Relaxed structures: TiB

One point defect at a time was put into TiB: B vacancy; Ti vacancy; O interstitial. The perfect cell has 32 atoms. Its lattice was held, and the atoms relaxed.

A neutral B vacancy in TiB (Pnma), 32-atom cell, relaxed in r2SCAN:
31
Lattice="0 6.0959 4.5553 0 -6.0959 4.5553 6.1024 0 -4.5553" pbc="T T T"
B 5.925 -0.758 -2.719
Ti 5.001 -3.773 -0.566
Ti 5.018 -0.767 -0.566
Ti 5.018 2.291 -0.566
B 3.239 0.762 -0.481
B 3.228 -2.266 -0.443
B 2.871 -0.741 0.426
B 2.871 2.265 0.426
Ti 1.068 0.762 0.548
Ti 4.091 -5.334 1.635
Ti 4.181 0.762 1.641
Ti 4.133 -2.246 1.727
Ti 4.133 3.77 1.727
B 5.925 -3.814 1.837
B 5.936 -0.757 1.813
B 5.936 2.281 1.813
B 0.189 -2.282 2.733
B 0.211 0.762 2.732
B 0.189 3.806 2.733
Ti 1.97 -3.818 2.821
Ti 1.97 5.342 2.821
Ti 1.986 -0.756 2.862
Ti 1.986 2.28 2.862
Ti 5.001 -0.799 3.989
B 3.228 -2.306 4.113
Ti 1.076 -2.316 5.114
B 2.821 -0.899 5.117
Ti 1.142 0.762 5.112
B 2.821 2.423 5.117
Ti 1.076 3.84 5.114
B 0.167 0.762 7.287

A neutral B vacancy in TiB (Pnma), 32-atom cell, relaxed in PBE:
31
Lattice="0 6.1049 4.567 0 -6.1049 4.567 6.1145 0 -4.567" pbc="T T T"
B 5.938 -0.76 -2.724
B 5.938 2.286 -2.724
Ti 5.011 -3.781 -0.566
Ti 5.029 -0.765 -0.567
Ti 5.029 2.291 -0.567
B 3.243 0.763 -0.479
B 3.233 -2.27 -0.441
B 2.878 -0.742 0.425
B 2.878 2.268 0.425
Ti 1.071 0.763 0.549
Ti 4.101 -5.342 1.642
Ti 4.188 0.763 1.646
Ti 4.142 -2.25 1.733
Ti 4.142 3.776 1.733
B 5.949 -0.758 1.822
B 5.949 2.284 1.822
B 0.188 -2.286 2.737
B 0.208 0.763 2.734
B 0.188 3.812 2.737
Ti 1.976 -3.821 2.827
Ti 1.976 5.347 2.827
Ti 1.988 -0.761 2.87
Ti 1.988 2.287 2.87
Ti 5.011 -0.797 4.001
B 3.233 -2.309 4.126
Ti 1.075 -2.319 5.125
B 2.828 -0.9 5.129
Ti 1.145 0.763 5.121
B 2.828 2.426 5.129
Ti 1.075 3.845 5.125
B 0.168 0.763 7.303

A neutral Ti vacancy in TiB (Pnma), 32-atom cell, relaxed in r2SCAN:
31
Lattice="0 6.0959 4.5553 0 -6.0959 4.5553 6.1024 0 -4.5553" pbc="T T T"
B 5.924 -0.761 -2.696
B 5.924 2.285 -2.696
Ti 5.004 -3.846 -0.607
B 3.236 -2.303 -0.47
Ti 4.994 -0.747 -0.512
Ti 4.994 2.271 -0.512
B 3.198 0.762 -0.406
B 2.841 -0.782 0.422
B 2.841 2.306 0.422
Ti 1.039 0.762 0.537
Ti 4.145 -5.334 1.738
Ti 4.146 -2.343 1.711
Ti 4.146 3.867 1.711
B 5.959 -0.791 1.818
B 5.959 2.315 1.818
B 0.193 -2.276 2.737
B 0.193 3.8 2.737
Ti 1.968 -3.813 2.838
Ti 2.018 -0.717 2.812
B 0.198 0.762 2.757
Ti 2.018 2.241 2.812
Ti 1.968 5.337 2.838
Ti 5.004 -0.726 3.948
B 3.236 -2.269 4.085
B 3.207 0.762 4.188
B 2.876 -0.765 5.014
B 2.876 2.289 5.014
Ti 1.078 -2.296 5.116
Ti 1.093 0.762 5.101
Ti 1.078 3.82 5.116
B 0.153 0.762 7.219

A neutral Ti vacancy in TiB (Pnma), 32-atom cell, relaxed in PBE:
31
Lattice="0 6.1049 4.567 0 -6.1049 4.567 6.1145 0 -4.567" pbc="T T T"
B 5.937 -0.761 -2.699
B 5.937 2.287 -2.699
Ti 5.011 -3.852 -0.611
B 3.239 -2.306 -0.466
Ti 5.005 -0.748 -0.513
Ti 5.005 2.274 -0.513
B 3.201 0.763 -0.413
B 2.847 -0.783 0.418
B 2.847 2.31 0.418
Ti 1.043 0.763 0.541
Ti 4.153 -5.342 1.742
Ti 4.154 -2.343 1.717
Ti 4.154 3.869 1.717
B 5.974 -0.791 1.826
B 5.974 2.318 1.826
B 0.192 -2.279 2.742
B 0.192 3.805 2.742
Ti 1.974 -3.817 2.845
Ti 2.026 -0.717 2.817
B 0.197 0.763 2.76
Ti 2.026 2.243 2.817
Ti 1.974 5.343 2.845
Ti 5.011 -0.727 3.956
B 3.239 -2.273 4.101
B 3.21 0.763 4.206
B 2.882 -0.767 5.026
B 2.882 2.293 5.026
Ti 1.078 -2.298 5.128
Ti 1.09 0.763 5.112
Ti 1.078 3.824 5.128
B 0.157 0.763 7.239

A neutral O interstitial in TiB (Pnma), 32-atom cell, relaxed in r2SCAN:
33
Lattice="0 6.0959 4.5553 0 -6.0959 4.5553 6.1024 0 -4.5553" pbc="T T T"
B 5.922 -0.746 -2.707
B 5.935 2.288 -2.707
Ti 4.962 -3.772 -0.556
Ti 4.962 -0.8 -0.556
Ti 5.025 2.253 -0.57
B 3.22 0.736 -0.429
B 3.085 -2.286 -0.051
B 2.869 2.29 0.446
B 2.812 -0.719 0.597
Ti 1.064 0.793 0.579
Ti 4.263 3.81 1.497
Ti 4.143 -5.323 1.733
Ti 4.143 0.751 1.733
Ti 4.167 -2.286 1.829
B 5.935 -0.764 1.849
B 5.922 2.27 1.848
B 0.216 -2.286 2.745
B 0.183 0.765 2.751
B 0.219 3.81 2.758
Ti 1.955 -3.826 2.856
Ti 1.955 -0.746 2.856
Ti 1.99 2.317 2.88
Ti 1.99 5.303 2.88
O 3.518 3.81 3.162
Ti 5.025 -0.729 3.986
B 3.203 -2.286 4.06
B 3.22 0.787 4.127
B 2.869 -0.766 5.001
Ti 1.047 -2.286 5.088
Ti 1.064 0.731 5.135
B 2.812 2.243 5.152
Ti 0.991 3.81 5.154
B 0.183 0.759 7.307

A neutral O interstitial in TiB (Pnma), 32-atom cell, relaxed in PBE:
33
Lattice="0 6.1049 4.567 0 -6.1049 4.567 6.1145 0 -4.567" pbc="T T T"
B 5.938 -0.748 -2.711
B 5.948 2.291 -2.711
Ti 4.971 -3.778 -0.558
Ti 4.971 -0.801 -0.558
Ti 5.035 2.255 -0.572
B 3.224 0.74 -0.424
B 3.089 -2.289 -0.048
B 2.876 2.294 0.441
B 2.819 -0.717 0.598
Ti 1.065 0.794 0.58
Ti 4.273 3.816 1.499
Ti 4.15 -5.336 1.74
Ti 4.15 0.757 1.74
Ti 4.175 -2.289 1.835
B 5.948 -0.765 1.856
B 5.938 2.274 1.856
B 0.215 -2.289 2.751
B 0.183 0.766 2.755
B 0.214 3.816 2.763
Ti 1.96 -3.832 2.862
Ti 1.96 -0.746 2.862
Ti 1.993 2.319 2.887
Ti 1.993 5.312 2.887
O 3.528 3.816 3.17
Ti 5.035 -0.728 3.995
B 3.209 -2.289 4.071
B 3.224 0.787 4.143
B 2.876 -0.767 5.008
Ti 1.051 -2.289 5.103
Ti 1.065 0.732 5.147
B 2.819 2.243 5.165
Ti 0.993 3.816 5.168
B 0.183 0.761 7.322
